Relaxed structures: YSc5N6

One point defect at a time was put into YSc5N6: Sc vacancy (site 2 of 3); Sc vacancy (site 3 of 3); H interstitial. The perfect cell has 36 atoms. Its lattice was held, and the atoms relaxed.

A neutral Sc vacancy (site 2 of 3) in YSc5N6 (P-3m1), 36-atom cell, relaxed in LDA (VASP):
{"group": "P-31m", "cell": {"a": 5.514, "c": 15.6}, "sites": [["N", "2e", 0, 0, 0.2441], ["N", "4h", "1/3", "2/3", 0.2468], ["N", "6k", 0, 0.3331, 0.4076], ["N", "6k", 0, 0.3592, 0.9135], ["Sc", "2c", "1/3", "2/3", 0], ["Sc", "6k", 0, 0.3249, 0.1588], ["Sc", "6k", 0, 0.3361, 0.6756], ["Y", "1b", 0, 0, 0.5], ["Y", "2d", "1/3", "2/3", 0.5]]}

A neutral Sc vacancy (site 3 of 3) in YSc5N6 (P-3m1), 36-atom cell, relaxed in LDA (VASP):
{"group": "P31m", "cell": {"a": 5.514, "c": 15.6}, "sites": [["N", "1a", 0, 0, 0.0816], ["N", "1a", 0, 0, 0.5945], ["N", "2b", "1/3", "2/3", 0.0788], ["N", "2b", "1/3", "2/3", 0.5939], ["N", "3c", 0, 0.3336, 0.7562], ["N", "3c", 0, 0.3589, 0.239], ["N", "3c", 0, 0.6395, 0.4117], ["N", "3c", 0, 0.667, 0.9183], ["Sc", "1a", 0, 0, 0.8374], ["Sc", "2b", "1/3", "2/3", 0.3259], ["Sc", "2b", "1/3", "2/3", 0.8372], ["Sc", "3c", 0, 0.3361, 0.0017], ["Sc", "3c", 0, 0.6642, 0.6729], ["Sc", "3c", 0, 0.6752, 0.1671], ["Y", "3c", 0, 0.3258, 0.4961]]}

A neutral H interstitial in YSc5N6 (P-3m1), 36-atom cell, relaxed in LDA (VASP):
37
Lattice="4.7752 2.7569 0 0 -5.5139 0 0 0 -15.6001" pbc="T T T"
Sc 1.604 -2.769 -15.569
Sc 0.011 -0.012 -15.569
Sc 3.195 -0.016 -15.567
N 0.012 -1.847 -14.315
N 3.195 -1.848 -14.316
N 1.604 0.909 -14.315
Sc 0.011 -3.68 -13.049
Sc 1.605 -0.923 -13.049
Sc 3.195 1.831 -13.049
N 1.603 -2.759 -11.773
N 0.013 -0.002 -11.773
N 3.195 -0.001 -11.776
Sc 1.598 -4.59 -10.534
Sc 0.018 -1.833 -10.534
Sc 3.195 -1.839 -10.527
N 0.015 -3.675 -9.233
N 3.195 -3.661 -9.236
N 1.601 -0.918 -9.233
Y 3.195 0.04 -7.901
Y 1.588 -2.757 -7.813
Y 0.028 0 -7.813
N 3.195 -1.849 -6.348
N 1.62 0.902 -6.331
N 4.771 0.902 -6.331
H 3.195 -0.856 -5.999
Sc 0.114 -3.691 -4.997
Sc 1.502 -0.934 -4.997
Sc 3.195 1.774 -5.043
N 1.607 -2.777 -3.79
N 0.009 -0.02 -3.79
N 3.195 -0.034 -3.808
Sc 0.004 -1.861 -2.479
Sc 3.195 -1.855 -2.509
Sc 1.612 0.896 -2.479
N 0.014 -3.693 -1.255
N 1.602 -0.936 -1.255
N 3.195 1.818 -1.257
